Relaxed structures from a DFT study of Ca on Si's site in Si3N4 (P63/m)

They can include metastable forms and reference structures, such as a clean host or a free molecule. Learned potentials proposed many of the starting structures, and made any amorphous part.

A periodic cell (CaN48Si35, charge -2), relaxed in r2SCAN:
84
Lattice="3.8028 -6.5866 5.8122 -7.6055 0 5.8122 -3.8028 -6.5866 -5.8122" pbc="T T T"
N -2.796 -8.737 -2.178
N -2.395 -4.575 -2.183
N -6.311 -6.473 -2.115
Si -4.036 -3.965 -2.091
N -1.275 -11.041 -1.127
N -8.98 -6.819 -0.753
Si -3.562 -9.305 -0.723
N -5.153 -8.575 -0.712
N -1.49 -6.745 -0.741
Si -6.191 -5.451 -0.719
Si -1.581 -5.03 -0.731
N -1.372 -1.952 -0.743
N -4.761 -4.484 -0.609
Ca -0.39 -10.516 0.73
N -7.587 -8.773 0.698
N -2.73 -8.807 0.729
Si -5.994 -8.11 0.733
Si -8.966 -7.719 0.727
Si -1.381 -7.657 0.736
N -6.191 -6.393 0.75
N -2.37 -4.558 0.747
N -3.787 -2.193 0.736
Si -2.199 -1.495 0.72
N 0.057 -8.421 0.752
Si -3.971 -3.916 0.773
N -3.875 -11.003 2.152
Si -3.574 -9.303 2.18
N -5.162 -8.564 2.182
N -8.967 -6.814 2.207
N -1.513 -6.75 2.212
Si -6.194 -5.445 2.194
Si -9.138 -5.077 2.177
Si -1.566 -5.039 2.198
N -7.539 -4.39 2.242
N -4.785 -4.44 2.191
N 0.027 -4.374 2.192
Si -7.379 -2.681 2.183
Si 0.226 -2.656 2.181
N -1.365 -1.962 2.177
Si -2.513 -12.065 2.262
N -1.263 -11.07 2.581
N 1.275 -6.458 3.549
N -6.238 -11.219 3.629
Si -7.838 -10.51 3.557
N -7.593 -8.788 3.639
N -2.798 -8.75 3.629
Si 1.56 -8.151 3.594
Si -6 -8.119 3.648
Si -1.386 -7.756 3.621
N -6.171 -6.388 3.647
N -2.418 -4.592 3.642
Si -4 -3.914 3.616
N -6.569 -2.171 3.632
N -3.793 -2.223 3.596
Si -5.159 -1.168 3.623
N -0.025 -8.827 3.663
Si -8.979 -7.745 3.655
Si -2.206 -1.561 3.651
N -3.738 -10.98 5.023
Si 1.297 -5.477 4.993
N -4.82 -4.361 5.037
Si -5.338 -11.671 5.082
Si -3.581 -9.271 5.078
N -5.143 -8.541 5.089
N -1.426 -6.81 5.084
Si -6.192 -5.401 5.076
Si -1.623 -5.088 5.09
N -7.585 -4.373 5.099
N -0.064 -4.416 5.092
Si -7.387 -2.652 5.082
N -5.992 -11.284 6.536
N -2.765 -8.787 6.537
Si -5.973 -8.018 6.536
Si -1.377 -7.759 6.531
N 1.407 -6.359 6.532
N -6.027 -6.285 6.517
N -2.469 -4.652 6.521
Si -4.013 -3.894 6.483
N -6.582 -2.145 6.537
N -4.809 -4.366 7.898
N -5.138 -8.541 7.985
N -1.418 -6.809 7.978
Si -6.182 -5.406 7.983
Si -1.642 -5.085 7.983

A periodic cell (CaN48Si35, atomic moments summing to 1.4 μB), relaxed in r2SCAN:
84
Lattice="3.8028 -6.5866 5.8122 -7.6055 0 5.8122 -3.8028 -6.5866 -5.8122" pbc="T T T"
N -2.805 -8.732 -2.182
N -6.244 -6.368 -2.186
N -2.361 -4.561 -2.19
N -1.068 -11.159 -0.805
Si -3.603 -9.243 -0.727
N -5.183 -8.518 -0.738
N -9.031 -6.755 -0.725
N -1.442 -6.76 -0.73
Si -6.179 -5.394 -0.735
Si -1.572 -5.039 -0.73
N -4.752 -4.432 -0.729
N -1.358 -1.879 -0.731
Ca -0.054 -12.71 0.63
N -7.583 -8.764 0.738
N -2.821 -8.721 0.72
Si -6.001 -8.07 0.724
Si -8.923 -7.712 0.73
Si -1.408 -7.721 0.72
N -6.195 -6.35 0.72
N -2.388 -4.551 0.725
Si -3.994 -3.918 0.721
N -3.839 -2.196 0.701
Si -2.277 -1.529 0.709
N -0.008 -8.706 0.828
N -3.859 -10.925 2.15
Si -9.113 -4.99 2.148
N -1.359 -1.892 2.15
Si -2.56 -12.009 2.167
Si -5.441 -11.62 2.185
Si -3.616 -9.214 2.17
N -5.202 -8.522 2.187
N -9.031 -6.767 2.189
N -1.444 -6.761 2.171
Si -6.186 -5.411 2.186
Si 1.403 -5.402 2.166
Si -1.579 -5.039 2.175
N -4.782 -4.407 2.173
N 0.009 -4.359 2.164
N -7.52 -4.347 2.227
Si 0.217 -2.656 2.176
Si -7.379 -2.637 2.179
N -1.032 -11.246 2.323
Si -0.162 -10.516 3.607
N -0.015 -8.79 3.565
N -2.789 -8.728 3.612
Si 1.576 -8.083 3.595
Si -9.003 -7.721 3.646
Si -1.387 -7.717 3.611
N -6.188 -6.362 3.635
N 1.273 -6.395 3.578
N -2.425 -4.577 3.622
Si -4.006 -3.879 3.625
N -3.801 -2.162 3.61
N -6.582 -2.128 3.635
Si -2.212 -1.501 3.626
Si -5.181 -1.115 3.63
N -6.207 -11.16 3.65
Si -7.837 -10.523 3.726
N -7.627 -8.77 3.736
Si -6.033 -8.092 3.652
N -3.718 -10.928 5.027
Si 1.303 -5.398 5.018
Si -5.316 -11.561 5.108
Si -3.582 -9.219 5.073
N -5.174 -8.538 5.083
N -1.422 -6.776 5.071
Si -6.199 -5.402 5.083
Si -1.625 -5.051 5.081
N -7.586 -4.361 5.102
N -0.059 -4.358 5.077
N -4.823 -4.348 5.073
Si -7.388 -2.654 5.073
N -6.045 -11.158 6.54
N -2.789 -8.724 6.532
Si -6.009 -8.086 6.538
Si -1.398 -7.711 6.528
N 1.314 -6.381 6.517
N -6.117 -6.334 6.524
N -2.457 -4.617 6.532
Si -4.021 -3.896 6.55
N -6.603 -2.077 6.531
N -5.152 -8.516 7.993
N -1.402 -6.759 7.984
N -4.814 -4.363 8.002

A periodic cell (CaN48Si35, charge +2), relaxed in r2SCAN:
84
Lattice="3.8028 -6.5866 5.8122 -7.6055 0 5.8122 -3.8028 -6.5866 -5.8122" pbc="T T T"
N -2.843 -8.732 -2.17
Si -1.438 -7.737 -2.175
N -6.275 -6.44 -2.173
N -2.382 -4.517 -2.178
N -1.122 -11.026 -0.827
Si -3.692 -9.277 -0.76
N -1.53 -6.743 -0.754
Si -1.547 -5.004 -0.783
N -5.257 -8.589 -0.732
N -9.038 -6.794 -0.714
Si -6.209 -5.489 -0.744
N -4.807 -4.459 -0.711
N -1.383 -2.015 -0.721
N -2.992 -8.55 0.726
Si -6.066 -8.137 0.73
Si -9.012 -7.733 0.741
Si -2.329 -6.947 0.73
N -6.188 -6.409 0.735
N -2.504 -4.926 0.746
Si -4.056 -3.965 0.739
N -3.765 -2.273 0.691
Si -2.205 -1.521 0.725
Ca -0.812 -9.499 0.772
N -7.653 -8.795 0.761
N -3.819 -10.987 2.147
Si -2.412 -12.048 2.187
Si -3.683 -9.284 2.21
N -5.253 -8.583 2.206
N -1.513 -6.76 2.203
N -9.06 -6.742 2.176
Si -6.199 -5.479 2.192
Si 1.384 -5.455 2.22
Si -9.122 -5.012 2.244
N -4.802 -4.47 2.202
N -7.536 -4.398 2.225
N 0.013 -4.392 2.179
Si -7.265 -2.702 2.228
Si 0.196 -2.666 2.184
N -1.414 -2.037 2.176
N -1.057 -11.099 2.284
Si -1.553 -5.021 2.289
N 0.013 -8.814 3.444
N -6.231 -11.196 3.595
Si -0.241 -10.559 3.6
N -2.745 -8.795 3.588
Si -6.055 -8.118 3.648
Si 1.606 -8.115 3.639
Si -1.36 -7.76 3.609
N 1.305 -6.426 3.633
N -3.83 -2.232 3.629
Si -2.257 -1.554 3.622
Si -5.167 -1.163 3.64
Si -7.863 -10.551 3.673
N -6.23 -6.405 3.657
N -2.437 -4.6 3.676
Si -4.035 -3.934 3.661
N -6.52 -2.221 3.688
N -7.65 -8.774 3.763
Si -5.362 -11.689 4.972
N -4.98 -8.458 5.039
N -3.778 -11.005 5.056
Si -3.446 -9.325 5.059
N -1.401 -6.831 5.075
Si -6.226 -5.464 5.105
Si 1.375 -5.44 5.086
Si -1.608 -5.095 5.116
N -4.833 -4.459 5.102
N -7.583 -4.394 5.139
N -0.035 -4.396 5.115
Si -7.378 -2.665 5.11
N -6.307 -9.738 6.066
N -5.987 -10.94 6.495
N -2.707 -8.828 6.544
Si -1.322 -7.77 6.534
N 1.345 -6.416 6.538
N -2.461 -4.646 6.538
Si -4.037 -3.936 6.55
Si -5.603 -8.05 6.587
N -6.231 -6.472 6.56
N -6.606 -2.158 6.562
N -1.408 -6.822 7.985
Si -1.606 -5.091 7.964
N -4.83 -4.44 7.978
N -4.983 -8.467 8.085

A periodic cell (CaN48Si35, charge +4, atomic moments summing to 1.4 μB), relaxed in r2SCAN:
84
Lattice="3.8028 -6.5866 5.8122 -7.6055 0 5.8122 -3.8028 -6.5866 -5.8122" pbc="T T T"
N -2.834 -8.795 -2.155
N -6.192 -6.402 -2.218
N -2.405 -4.58 -2.217
Si -1.442 -7.801 -2.121
N -1.158 -10.911 -0.787
N -5.275 -8.585 -0.751
Si -6.138 -5.488 -0.765
Si -1.568 -5.019 -0.785
Si -3.721 -9.261 -0.745
N -8.99 -6.868 -0.736
N -1.553 -6.768 -0.722
N -4.784 -4.416 -0.749
N -1.415 -2.019 -0.747
N -3.036 -8.531 0.729
Si -6.053 -8.138 0.73
Si -8.994 -7.794 0.735
Si -2.442 -6.895 0.738
N -6.134 -6.409 0.715
N -2.521 -4.925 0.742
Si -4.051 -3.937 0.714
N -3.801 -2.239 0.679
Si -2.217 -1.515 0.71
Ca -0.688 -9.017 0.809
N -7.627 -8.806 0.76
Si -2.388 -11.979 2.158
N -3.838 -10.986 2.151
N -1.128 -10.875 2.194
Si -3.696 -9.279 2.208
N -5.282 -8.6 2.23
N -8.994 -6.881 2.226
N -1.536 -6.772 2.183
Si -6.161 -5.488 2.173
Si 1.413 -5.398 2.22
N -7.548 -4.444 2.201
N -4.811 -4.429 2.177
N 0.015 -4.397 2.166
Si -7.33 -2.746 2.232
Si 0.185 -2.669 2.175
N -1.414 -2.036 2.153
Si -9.055 -5.202 2.332
Si -1.548 -5.029 2.282
Si -0.242 -10.507 3.543
N -0.009 -8.768 3.45
N -6.225 -11.238 3.644
N -2.803 -8.765 3.606
Si 1.575 -8.097 3.617
Si -1.41 -7.751 3.619
N 1.379 -6.387 3.625
Si -4.016 -3.913 3.635
N -3.82 -2.22 3.586
Si -2.252 -1.532 3.595
Si -5.179 -1.203 3.607
Si -7.805 -10.521 3.656
Si -6.053 -8.106 3.682
N -6.208 -6.392 3.656
N -2.432 -4.6 3.663
N -6.57 -2.218 3.658
N -7.635 -8.792 3.869
Si -5.233 -11.787 4.913
Si -3.531 -9.331 5.039
N -3.731 -11.026 5.061
N -5.113 -8.569 5.088
N -1.404 -6.813 5.07
Si -6.211 -5.403 5.071
Si 1.324 -5.437 5.09
Si -1.621 -5.088 5.107
N -7.607 -4.393 5.12
N -4.827 -4.404 5.077
N -0.039 -4.384 5.124
Si -7.409 -2.66 5.1
N -5.94 -11.357 6.524
N -2.862 -8.704 6.538
Si -5.164 -7.759 6.547
Si -1.361 -7.748 6.526
N -6.09 -6.367 6.549
N 1.419 -6.385 6.52
N -2.474 -4.669 6.538
Si -4.024 -3.921 6.535
N -6.614 -2.169 6.549
N -6.609 -10.359 6.555
N -5.088 -8.538 8.017
N -1.416 -6.82 7.982
Si -1.611 -5.1 7.958
N -4.803 -4.39 8.003

A periodic cell (CaN48Si35, charge -1, atomic moments summing to 0.7 μB), relaxed in r2SCAN:
84
Lattice="3.8028 -6.5866 5.8122 -7.6055 0 5.8122 -3.8028 -6.5866 -5.8122" pbc="T T T"
N -2.806 -8.731 -2.188
N -2.356 -4.532 -2.197
N -6.335 -6.407 -2.147
N -1.073 -11.129 -0.839
N -1.47 -6.745 -0.752
Si -3.605 -9.248 -0.734
N -5.189 -8.534 -0.736
N -9.054 -6.746 -0.718
Si -6.183 -5.42 -0.737
Si -1.586 -5.024 -0.745
N -4.754 -4.457 -0.719
N -1.361 -1.895 -0.721
Ca -0.079 -12.601 0.708
N -7.596 -8.767 0.722
N -2.819 -8.724 0.709
Si -6.005 -8.083 0.725
Si -8.94 -7.71 0.727
Si -1.43 -7.707 0.698
N -6.204 -6.364 0.732
N -2.388 -4.555 0.724
Si -3.996 -3.921 0.713
N -3.834 -2.198 0.725
Si -2.274 -1.514 0.718
N 0.017 -8.571 0.791
Si -2.48 -11.987 2.222
Si -5.42 -11.621 2.185
N -3.844 -10.943 2.156
Si -3.595 -9.242 2.167
N -5.187 -8.535 2.178
N -1.435 -6.768 2.166
N -9.048 -6.748 2.173
Si -6.185 -5.421 2.185
Si 1.4 -5.415 2.179
Si -9.111 -4.961 2.152
Si -1.58 -5.046 2.171
N -4.778 -4.425 2.172
N 0.01 -4.366 2.168
N -7.509 -4.346 2.232
Si 0.206 -2.657 2.18
Si -7.368 -2.637 2.184
N -1.371 -1.904 2.165
N -1.044 -11.182 2.3
N -6.202 -11.147 3.642
Si -0.207 -10.543 3.564
N -0.011 -8.803 3.631
N -2.782 -8.724 3.607
Si -6.027 -8.103 3.638
Si 1.563 -8.104 3.61
Si -9.004 -7.713 3.63
Si -1.363 -7.736 3.613
N -6.196 -6.372 3.636
N 1.279 -6.403 3.591
N -2.424 -4.591 3.621
Si -4.01 -3.899 3.623
N -3.818 -2.189 3.621
N -6.577 -2.136 3.645
Si -2.237 -1.501 3.636
Si -5.178 -1.114 3.635
Si -7.837 -10.516 3.697
N -7.628 -8.765 3.672
N -3.709 -10.93 5.032
Si 1.318 -5.399 5.033
Si -5.31 -11.548 5.1
Si -3.563 -9.225 5.066
N -5.15 -8.534 5.066
N -1.42 -6.778 5.073
Si -6.212 -5.416 5.085
Si -1.617 -5.056 5.081
N -7.587 -4.364 5.106
N -4.82 -4.38 5.073
N -0.053 -4.362 5.073
Si -7.393 -2.653 5.08
N -6.013 -11.085 6.532
N -2.78 -8.73 6.533
Si -5.97 -8.108 6.529
Si -1.39 -7.713 6.533
N -6.139 -6.353 6.533
N 1.322 -6.374 6.531
N -2.448 -4.612 6.53
Si -4.019 -3.902 6.54
N -6.606 -2.09 6.539
N -5.137 -8.514 8.003
N -1.426 -6.765 7.987
N -4.814 -4.382 7.981

A periodic cell (CaN48Si35, charge +1, atomic moments summing to 2.1 μB), relaxed in r2SCAN:
84
Lattice="3.8028 -6.5866 5.8122 -7.6055 0 5.8122 -3.8028 -6.5866 -5.8122" pbc="T T T"
Ca -3.846 -6.141 -5.119
N -2.803 -8.736 -2.179
N -6.264 -6.38 -2.173
N -2.365 -4.553 -2.19
N -1.067 -11.176 -0.825
Si -3.616 -9.242 -0.731
N -5.187 -8.522 -0.733
N -1.455 -6.751 -0.729
N -9.04 -6.746 -0.715
Si -6.18 -5.402 -0.733
Si -1.579 -5.02 -0.731
N -4.756 -4.429 -0.732
N -1.361 -1.891 -0.729
N -7.588 -8.767 0.748
N -2.821 -8.737 0.723
N 0.017 -8.609 0.71
Si -6.005 -8.072 0.728
Si -8.924 -7.712 0.731
Si -1.483 -7.68 0.719
N -6.195 -6.354 0.723
N -2.394 -4.553 0.725
Si -4 -3.917 0.719
N -3.838 -2.196 0.688
Si -2.279 -1.534 0.712
Si -2.547 -12.004 2.191
Si -5.439 -11.629 2.181
N -3.861 -10.935 2.154
Si -3.62 -9.233 2.18
N -5.2 -8.528 2.188
N -9.044 -6.758 2.185
N -1.444 -6.754 2.169
Si -6.184 -5.416 2.183
Si 1.397 -5.395 2.18
Si -9.114 -4.976 2.153
Si -1.587 -5.026 2.177
N -7.52 -4.353 2.228
N -4.785 -4.409 2.174
N 0.008 -4.362 2.17
Si 0.215 -2.657 2.178
Si -7.353 -2.65 2.183
N -1.359 -1.892 2.154
N -1.048 -11.221 2.304
N -0.01 -8.791 3.509
N -6.21 -11.16 3.647
Si -0.182 -10.528 3.588
N -2.778 -8.736 3.609
Si -6.018 -8.086 3.65
Si 1.586 -8.095 3.598
Si -9.012 -7.713 3.644
Si -1.387 -7.722 3.606
N -6.196 -6.365 3.636
N 1.31 -6.39 3.6
N -2.428 -4.579 3.624
Si -4.012 -3.884 3.626
N -3.808 -2.168 3.618
N -6.578 -2.132 3.642
Si -2.221 -1.504 3.631
Si -5.182 -1.112 3.635
Si -7.823 -10.513 3.697
N -7.626 -8.765 3.748
N -3.722 -10.937 5.035
Si 1.274 -5.411 5.046
Si -5.322 -11.553 5.112
Si -3.555 -9.236 5.07
N -5.139 -8.529 5.071
N -1.406 -6.779 5.064
Si -6.211 -5.403 5.077
Si -1.631 -5.055 5.081
N -7.589 -4.362 5.107
N -4.826 -4.367 5.077
N -0.061 -4.357 5.083
Si -7.384 -2.655 5.078
N -6.059 -11.122 6.544
N -2.779 -8.729 6.532
Si -5.911 -8.078 6.531
Si -1.394 -7.71 6.528
N -6.142 -6.352 6.534
N 1.323 -6.383 6.526
N -2.459 -4.62 6.531
Si -4.02 -3.898 6.542
N -6.603 -2.08 6.537
N -5.132 -8.521 7.995
N -1.408 -6.765 7.986
N -4.812 -4.372 7.996

A periodic cell (CaN48Si35, charge +3, atomic moments summing to 0.7 μB), relaxed in r2SCAN:
84
Lattice="3.8028 -6.5866 5.8122 -7.6055 0 5.8122 -3.8028 -6.5866 -5.8122" pbc="T T T"
N -2.818 -8.772 -2.158
Si -1.445 -7.726 -2.172
N -6.259 -6.428 -2.182
N -2.387 -4.51 -2.18
N -1.186 -10.945 -0.836
N -1.55 -6.739 -0.755
Si -1.551 -4.997 -0.782
Si -3.704 -9.256 -0.749
N -5.263 -8.583 -0.733
N -9.034 -6.804 -0.714
Si -6.2 -5.487 -0.744
N -4.805 -4.45 -0.718
N -1.378 -2.019 -0.724
N -3.009 -8.538 0.729
Si -6.071 -8.132 0.732
Si -9.014 -7.736 0.743
Si -2.358 -6.924 0.731
N -6.183 -6.406 0.734
N -2.511 -4.925 0.747
Si -4.056 -3.954 0.736
N -3.757 -2.261 0.689
Si -2.19 -1.528 0.724
N -7.654 -8.792 0.768
Ca -0.792 -9.362 0.858
Si -2.405 -12.026 2.187
N -3.83 -10.985 2.152
Si -3.692 -9.278 2.213
N -5.264 -8.59 2.211
N -1.517 -6.763 2.199
N -9.071 -6.745 2.179
Si -6.196 -5.473 2.189
Si 1.384 -5.46 2.209
Si -9.124 -5.015 2.247
N -4.802 -4.462 2.197
N -7.54 -4.401 2.219
N 0.015 -4.401 2.185
Si -7.265 -2.707 2.226
Si 0.202 -2.677 2.183
N -1.4 -2.032 2.179
N -1.058 -11.06 2.257
Si -1.554 -5.023 2.284
N 0.009 -8.803 3.433
N -6.254 -11.222 3.613
Si -0.242 -10.55 3.594
Si -7.83 -10.504 3.623
N -2.756 -8.789 3.592
Si 1.61 -8.128 3.638
Si -1.372 -7.756 3.611
N 1.333 -6.424 3.636
N -3.825 -2.229 3.624
Si -2.257 -1.546 3.617
Si -5.165 -1.169 3.639
Si -6.046 -8.103 3.652
N -6.229 -6.399 3.656
N -2.436 -4.598 3.672
Si -4.035 -3.929 3.655
N -6.52 -2.221 3.684
N -7.65 -8.762 3.778
Si -5.341 -11.705 4.977
N -4.993 -8.468 5.042
N -3.776 -11.005 5.053
Si -3.454 -9.322 5.064
N -1.379 -6.824 5.075
Si -6.227 -5.457 5.101
Si 1.299 -5.469 5.084
Si -1.624 -5.094 5.113
N -4.832 -4.454 5.099
N -7.585 -4.394 5.14
N -0.04 -4.381 5.121
Si -7.372 -2.668 5.108
N -6.351 -9.785 6.062
N -5.993 -10.953 6.487
N -2.707 -8.822 6.543
Si -1.322 -7.77 6.537
N 1.39 -6.403 6.527
N -2.465 -4.646 6.54
Si -4.039 -3.926 6.539
Si -5.597 -8.048 6.581
N -6.228 -6.47 6.557
N -6.602 -2.167 6.564
N -1.4 -6.822 7.987
Si -1.611 -5.101 7.963
N -4.833 -4.429 7.982
N -4.992 -8.482 8.079

A periodic cell (CaN96Si71, charge -2), relaxed in r2SCAN:
168
Lattice="0 13.1731 0 11.4083 6.5866 0 -3.8028 6.5866 -11.6244" pbc="T T T"
N -2.224 8.476 -10.902
N 1.025 10.972 -10.902
N 3.806 10.993 -10.896
Si 5.395 11.698 -10.901
Si -2.175 11.757 -10.903
Si 2.408 12.008 -10.904
N 5.201 13.419 -10.903
N -2.219 13.5 -10.91
N 1.3 15.109 -10.909
Si -0.24 15.882 -10.917
Ca 7.195 15.851 -10.901
N 4.863 17.543 -10.899
N -2.792 17.625 -10.901
N 0.004 17.585 -10.906
N 7.66 17.936 -10.887
Si 1.6 18.245 -10.896
Si -1.373 18.641 -10.901
Si 6.217 18.691 -10.894
N 1.414 19.969 -10.891
N 5.202 21.782 -10.89
Si 3.608 22.448 -10.885
N 2.361 12.955 -9.453
Si -2.401 14.374 -9.455
Si 2.152 14.678 -9.465
N 3.715 15.353 -9.463
N -1.37 6.366 -9.416
Si -1.561 8.1 -9.448
N 0.042 8.786 -9.38
Si 0.208 10.495 -9.441
N -1.346 11.241 -9.449
N 6.223 11.227 -9.439
Si 5.088 14.3 -9.361
N -1.035 15.429 -9.445
Si 4.026 17.051 -9.446
N 2.438 17.791 -9.449
N 6.091 19.604 -9.414
Si 1.395 20.915 -9.435
Si 6.011 21.315 -9.428
N 2.811 21.914 -9.443
N 7.607 21.982 -9.443
Si 7.813 23.703 -9.445
N 6.331 15.307 -9.043
Si -1.37 5.432 -7.979
N -2.423 8.563 -7.977
Si 3.586 9.243 -7.985
N 3.776 10.946 -7.997
N 1.02 10.995 -7.986
N 8.622 11.012 -7.984
Si 5.361 11.621 -7.976
Si -2.23 11.65 -8.019
Si 2.417 12.011 -7.996
N -2.406 13.388 -8.023
N 1.352 15.13 -8.001
Si -0.208 15.871 -8.008
N 0.018 17.574 -7.975
N 4.789 17.608 -7.985
N 7.587 17.559 -7.962
Si 1.61 18.242 -7.992
Si 6.204 18.606 -7.998
N 1.43 19.962 -7.983
N 5.188 21.77 -7.97
N 5.064 13.3 -7.927
Si 7.36 15.819 -7.894
N -1.384 11.207 -6.555
Si 2.222 14.689 -6.562
N -1.026 15.352 -6.585
N 3.81 15.366 -6.554
Si 8.985 20.911 -6.564
N -1.405 6.382 -6.524
Si 1.373 7.736 -6.533
Si -1.598 8.109 -6.533
N 2.783 8.743 -6.535
N -0.001 8.78 -6.518
Si 0.199 10.498 -6.546
Si 7.812 10.5 -6.537
N 6.223 11.19 -6.53
N 2.373 12.963 -6.548
Si 5.191 14.317 -6.527
Si 4.013 17.081 -6.54
N 2.427 17.782 -6.531
N 6.185 19.554 -6.535
Si 6.017 21.279 -6.532
N 7.607 21.956 -6.54
N 6.605 15.307 -6.413
Si -0.199 15.838 -5.152
N -0.003 4.386 -5.102
Si 1.588 5.059 -5.082
Si -1.382 5.43 -5.077
N 1.406 6.785 -5.081
N 5.177 8.557 -5.083
Si 3.591 9.257 -5.094
N 1.01 10.998 -5.093
N 3.792 10.972 -5.102
N 8.617 11.005 -5.087
Si 5.384 11.65 -5.081
Si 2.413 12.018 -5.1
N 5.193 13.367 -5.064
N 1.393 15.152 -5.119
N 8.999 15.152 -5.062
N 4.814 17.583 -5.085
N 7.6 17.557 -5.058
Si 9.188 18.239 -5.102
Si 6.218 18.599 -5.087
N 8.998 19.958 -5.122
Si 7.407 15.835 -5.018
N -1.005 15.311 -3.761
N 2.392 12.968 -3.654
N 3.803 15.366 -3.654
Si 8.989 20.905 -3.656
N 2.421 4.619 -3.627
N 6.175 6.376 -3.639
Si 1.382 7.738 -3.631
Si 6.015 8.1 -3.633
N 0.009 8.782 -3.625
N 2.776 8.767 -3.648
N 7.605 8.781 -3.64
Si 0.207 10.5 -3.639
Si 7.811 10.498 -3.634
N 6.223 11.19 -3.636
N 9.997 12.968 -3.627
Si 5.179 14.321 -3.621
Si 2.206 14.697 -3.647
Si 9.828 14.693 -3.622
N 6.59 15.325 -3.586
Si 4.005 17.084 -3.633
N 10.029 17.781 -3.649
Si -0.245 2.646 -2.28
N 8.865 19.888 -2.256
N -0.017 4.385 -2.203
Si 1.575 5.063 -2.164
Si 6.221 5.425 -2.187
N 1.407 6.802 -2.173
N 5.148 8.54 -2.196
Si 3.59 9.285 -2.209
N 1.017 11.011 -2.194
N 3.817 10.988 -2.218
N 8.59 11.022 -2.189
Si 5.41 11.655 -2.176
Si 2.43 12.02 -2.199
Si 10.008 12.017 -2.167
N 5.229 13.374 -2.17
N 1.378 15.148 -2.202
N 8.997 15.185 -2.183
Si 7.393 15.829 -2.151
N 7.581 17.534 -2.167
N 4.822 17.584 -2.192
Si 9.166 18.209 -2.203
N 10.13 8.723 -1.134
Si 8.888 7.714 -0.821
N 2.768 8.843 -0.766
N 2.433 12.953 -0.762
N 9.9 13.016 -0.751
N 3.846 15.373 -0.792
Si 4.012 3.909 -0.737
N 2.455 4.653 -0.732
N 6.164 6.369 -0.731
Si 1.403 7.788 -0.738
Si 5.95 8.091 -0.729
N 0.004 8.809 -0.728
N 7.513 8.766 -0.726
Si 0.208 10.53 -0.732
Si 7.827 10.464 -0.727
N 6.239 11.203 -0.72
Si 5.198 14.329 -0.721
Si 2.243 14.688 -0.731
Si 9.817 14.728 -0.727
N 6.615 15.326 -0.699
N 10.027 17.816 -0.738
